Relaxed structures: Zr3N2O3

Biaxial strain was applied to Zr3N2O3 in the (100) plane. Positive strain is tensile. Indices refer to the conventional cell of the ordered crystal (Cmc21). The atoms and the rest of the lattice relaxed, so that the only stress is the imposed one.

Zr3N2O3 (Cmc21), -2% biaxial strain in the (100) plane, relaxed in PBEsol (VASP):
{"group": "Cmc2_1", "cell": {"a": 4.031, "b": 10.483, "c": 10.515}, "sites": [["N", "4a", 0, 0.0485, 0.8851], ["N", "4a", 0, 0.2973, 0.5739], ["O", "4a", 0, 0.0441, 0.6185], ["O", "4a", 0, 0.2448, 0.2576], ["O", "4a", 0, 0.312, 0.9205], ["Zr", "4a", 0, 0.1368, 0.4387], ["Zr", "4a", 0, 0.1386, 0.0566], ["Zr", "4a", 0, 0.1891, 0.7491]]}

Zr3N2O3 (Cmc21), -1% biaxial strain in the (100) plane, relaxed in PBEsol (VASP):
{"group": "Cmc2_1", "cell": {"a": 3.992, "b": 10.589, "c": 10.622}, "sites": [["N", "4a", 0, 0.0484, 0.8857], ["N", "4a", 0, 0.2947, 0.5744], ["O", "4a", 0, 0.0436, 0.618], ["O", "4a", 0, 0.2443, 0.2584], ["O", "4a", 0, 0.3101, 0.9196], ["Zr", "4a", 0, 0.136, 0.4391], ["Zr", "4a", 0, 0.1381, 0.0558], ["Zr", "4a", 0, 0.1871, 0.749]]}

Zr3N2O3 (Cmc21), +1% biaxial strain in the (100) plane, relaxed in PBEsol (VASP):
{"group": "Cmc2_1", "cell": {"a": 3.917, "b": 10.803, "c": 10.837}, "sites": [["N", "4a", 0, 0.0479, 0.8866], ["N", "4a", 0, 0.2903, 0.5753], ["O", "4a", 0, 0.0429, 0.6168], ["O", "4a", 0, 0.2446, 0.2603], ["O", "4a", 0, 0.3066, 0.918], ["Zr", "4a", 0, 0.1348, 0.4403], ["Zr", "4a", 0, 0.1369, 0.0538], ["Zr", "4a", 0, 0.1833, 0.7489]]}

Zr3N2O3 (Cmc21), +2% biaxial strain in the (100) plane, relaxed in PBEsol (VASP):
{"group": "Cmc2_1", "cell": {"a": 3.882, "b": 10.91, "c": 10.944}, "sites": [["N", "4a", 0, 0.0475, 0.8869], ["N", "4a", 0, 0.2887, 0.5758], ["O", "4a", 0, 0.0427, 0.616], ["O", "4a", 0, 0.2456, 0.2615], ["O", "4a", 0, 0.3049, 0.9174], ["Zr", "4a", 0, 0.1345, 0.441], ["Zr", "4a", 0, 0.1362, 0.0526], ["Zr", "4a", 0, 0.1814, 0.7488]]}

Zr3N2O3 (Cmc21), +2% biaxial strain in the (100) plane, other dimensions held, relaxed in PBEsol (VASP):
{"group": "Cmc2_1", "cell": {"a": 3.954, "b": 10.91, "c": 10.944}, "sites": [["N", "4a", 0, 0.0472, 0.8869], ["N", "4a", 0, 0.2905, 0.5755], ["O", "4a", 0, 0.0434, 0.6157], ["O", "4a", 0, 0.2475, 0.2621], ["O", "4a", 0, 0.3057, 0.9182], ["Zr", "4a", 0, 0.136, 0.0521], ["Zr", "4a", 0, 0.1361, 0.4408], ["Zr", "4a", 0, 0.1824, 0.7487]]}
